Relaxed structures: Bi4Se3

One point defect at a time was put into Bi4Se3: Se vacancy (3-fold site); Bi vacancy (next to 6 Se); Bi vacancy (next to 3 Bi and 3 Se). The perfect cell has 28 atoms. Its lattice was held, and the atoms relaxed.

A neutral Se vacancy (3-fold site) in Bi4Se3 (R-3m), 28-atom cell, relaxed in PBE+D3(BJ) (GPAW):
{"group": "R3m", "cell": {"a": 8.546, "c": 39.464}, "sites": [["Bi", "3a", 0, 0, 0.149], ["Bi", "3a", 0, 0, 0.2858], ["Bi", "3a", 0, 0, 0.7136], ["Bi", "3a", 0, 0, 0.8558], ["Bi", "9b", 0.0044, 0.5022, 0.7122], ["Bi", "9b", 0.0232, 0.5116, 0.2853], ["Bi", "9b", 0.1668, 0.3336, 0.4781], ["Bi", "9b", 0.1716, 0.3432, 0.1905], ["Se", "3a", 0, 0, 0.4168], ["Se", "3a", 0, 0, 0.997], ["Se", "9b", 0.0025, 0.5013, 0.5827], ["Se", "9b", 0.1681, 0.3362, 0.7515], ["Se", "9b", 0.1687, 0.3375, 0.3332]]}

A neutral Bi vacancy (next to 6 Se) in Bi4Se3 (R-3m), 28-atom cell, relaxed in PBE+D3(BJ) (GPAW):
{"group": "R3m", "cell": {"a": 8.546, "c": 39.464}, "sites": [["Bi", "3a", 0, 0, 0.3574], ["Bi", "3a", 0, 0, 0.6385], ["Bi", "3a", 0, 0, 0.7909], ["Bi", "9b", 0.0021, 0.5011, 0.7877], ["Bi", "9b", 0.0044, 0.5022, 0.2143], ["Bi", "9b", 0.006, 0.503, 0.3536], ["Bi", "9b", 0.1685, 0.3369, 0.9774], ["Se", "3a", 0, 0, 0.0802], ["Se", "3a", 0, 0, 0.4997], ["Se", "3a", 0, 0, 0.9194], ["Se", "9b", 0.0055, 0.5028, 0.4997], ["Se", "9b", 0.0065, 0.5032, 0.082], ["Se", "9b", 0.1731, 0.3463, 0.2522]]}

A neutral Bi vacancy (next to 3 Bi and 3 Se) in Bi4Se3 (R-3m), 28-atom cell, relaxed in PBE+D3(BJ) (GPAW):
{"group": "R3m", "cell": {"a": 8.546, "c": 39.464}, "sites": [["Bi", "3a", 0, 0, 0.2116], ["Bi", "3a", 0, 0, 0.6443], ["Bi", "3a", 0, 0, 0.7853], ["Bi", "9b", 0.1681, 0.3362, 0.1197], ["Bi", "9b", 0.1683, 0.3365, 0.6874], ["Bi", "9b", 0.1691, 0.3383, 0.5472], ["Bi", "9b", 0.1867, 0.3735, 0.9799], ["Se", "3a", 0, 0, 0.0819], ["Se", "3a", 0, 0, 0.5007], ["Se", "3a", 0, 0, 0.9225], ["Se", "9b", 0.0009, 0.5005, 0.0806], ["Se", "9b", 0.0031, 0.5015, 0.918], ["Se", "9b", 0.0035, 0.5018, 0.4999]]}
